Relaxed structures: Cd3ZnTe4

In Cd3ZnTe4, a fraction x of the Cd atoms was replaced by Hg. Every composition used one cell of 8 atoms with 3 of these sites, and the atoms and the lattice relaxed.

Cd3ZnTe4 (Pm), relaxed in HISS (our DFT code):
{"group": "Pm", "cell": {"a": 7.448, "b": 4.525, "c": 7.867, "beta": 90.02}, "sites": [["Cd", "1a", 0.9993, 0, 0.3388], ["Cd", "1b", 0.5008, 0.5, 0.1652], ["Cd", "1b", 0.9963, 0.5, 0.828], ["Te", "1a", 0.1435, 0, 0.6682], ["Te", "1a", 0.6208, 0, 0.3481], ["Te", "1b", 0.122, 0.5, 0.1645], ["Te", "1b", 0.6163, 0.5, 0.8201], ["Zn", "1a", 0.5011, 0, 0.6671]]}

Cd3ZnTe4 (Pm), relaxed in LDA (SIESTA):
{"group": "Pm", "cell": {"a": 7.34, "b": 4.468, "c": 7.754, "beta": 90.03}, "sites": [["Cd", "1a", 0.9993, 0, 0.3389], ["Cd", "1b", 0.5011, 0.5, 0.1644], ["Cd", "1b", 0.9957, 0.5, 0.8285], ["Te", "1a", 0.143, 0, 0.6689], ["Te", "1a", 0.6206, 0, 0.3469], ["Te", "1b", 0.1221, 0.5, 0.1648], ["Te", "1b", 0.6162, 0.5, 0.8201], ["Zn", "1a", 0.502, 0, 0.6676]]}

Cd2HgZnTe4 (Pm), relaxed in HISS (our DFT code):
{"group": "Pm", "cell": {"a": 7.445, "b": 4.526, "c": 7.859, "beta": 90.01}, "sites": [["Cd", "1b", 0.5012, 0.5, 0.8349], ["Cd", "1b", 0.996, 0.5, 0.1721], ["Hg", "1a", 0.9988, 0, 0.6605], ["Te", "1a", 0.1436, 0, 0.3314], ["Te", "1a", 0.6208, 0, 0.6524], ["Te", "1b", 0.1219, 0.5, 0.8351], ["Te", "1b", 0.6163, 0.5, 0.1803], ["Zn", "1a", 0.5015, 0, "1/3"]]}

Cd2HgZnTe4 (Pm), relaxed in LDA (SIESTA):
{"group": "Pm", "cell": {"a": 7.348, "b": 4.482, "c": 7.76, "beta": 90.11}, "sites": [["Cd", "1b", 0.5012, 0.5, 0.1638], ["Cd", "1b", 0.995, 0.5, 0.8278], ["Hg", "1a", 0, 0, 0.3394], ["Te", "1a", 0.1434, 0, 0.6711], ["Te", "1a", 0.6198, 0, 0.3468], ["Te", "1b", 0.1224, 0.5, 0.1636], ["Te", "1b", 0.616, 0.5, 0.8197], ["Zn", "1a", 0.5023, 0, 0.6678]]}

CdHg2ZnTe4 (Pm), relaxed in PBEsol (our DFT code):
{"group": "Pm", "cell": {"a": 7.422, "b": 4.505, "c": 7.817, "beta": 90.02}, "sites": [["Cd", "1a", 0.0007, 0, 0.3397], ["Hg", "1b", 0.5004, 0.5, 0.165], ["Hg", "1b", 0.9927, 0.5, 0.8268], ["Te", "1a", 0.1459, 0, 0.6687], ["Te", "1a", 0.6226, 0, 0.3493], ["Te", "1b", 0.1212, 0.5, 0.1645], ["Te", "1b", 0.6145, 0.5, 0.819], ["Zn", "1a", 0.5019, 0, 0.667]]}

CdHg2ZnTe4 (Pm), relaxed in HISS (our DFT code):
{"group": "Pm", "cell": {"a": 7.445, "b": 4.525, "c": 7.846, "beta": 90.04}, "sites": [["Cd", "1a", 0.0002, 0, 0.3383], ["Hg", "1b", 0.5006, 0.5, 0.1652], ["Hg", "1b", 0.9944, 0.5, 0.8276], ["Te", "1a", 0.1436, 0, 0.6688], ["Te", "1a", 0.6214, 0, 0.3478], ["Te", "1b", 0.1222, 0.5, 0.1643], ["Te", "1b", 0.6163, 0.5, 0.8205], ["Zn", "1a", 0.5013, 0, 0.6676]]}

Hg3ZnTe4 (Pm), relaxed in PBEsol (our DFT code):
{"group": "Pm", "cell": {"a": 7.424, "b": 4.509, "c": 7.827, "beta": 90.01}, "sites": [["Hg", "1a", 0.0007, 0, 0.6589], ["Hg", "1b", 0.5005, 0.5, 0.8356], ["Hg", "1b", 0.9925, 0.5, 0.1727], ["Te", "1a", 0.146, 0, 0.3298], ["Te", "1a", 0.6218, 0, 0.6517], ["Te", "1b", 0.1215, 0.5, 0.8359], ["Te", "1b", 0.6145, 0.5, 0.1817], ["Zn", "1a", 0.5025, 0, 0.3338]]}

Hg3ZnTe4 (Pm), relaxed in HISS (our DFT code):
{"group": "Pm", "cell": {"a": 7.436, "b": 4.527, "c": 7.843, "beta": 90.0}, "sites": [["Hg", "1a", 0.9998, 0, 0.6607], ["Hg", "1b", 0.5003, 0.5, 0.8348], ["Hg", "1b", 0.9944, 0.5, 0.1723], ["Te", "1a", 0.1437, 0, 0.3309], ["Te", "1a", 0.6216, 0, 0.653], ["Te", "1b", 0.1217, 0.5, 0.8352], ["Te", "1b", 0.6164, 0.5, 0.1799], ["Zn", "1a", 0.5021, 0, 0.3331]]}

Hg3ZnTe4 (Pm), relaxed in LDA (SIESTA):
{"group": "Pm", "cell": {"a": 7.348, "b": 4.501, "c": 7.806, "beta": 90.02}, "sites": [["Hg", "1a", 0.0015, 0, 0.3404], ["Hg", "1b", 0.5022, 0.5, 0.1641], ["Hg", "1b", 0.995, 0.5, 0.828], ["Te", "1a", 0.1431, 0, 0.6701], ["Te", "1a", 0.6205, 0, 0.3471], ["Te", "1b", 0.1207, 0.5, 0.1647], ["Te", "1b", 0.6144, 0.5, 0.8191], ["Zn", "1a", 0.5027, 0, 0.6665]]}
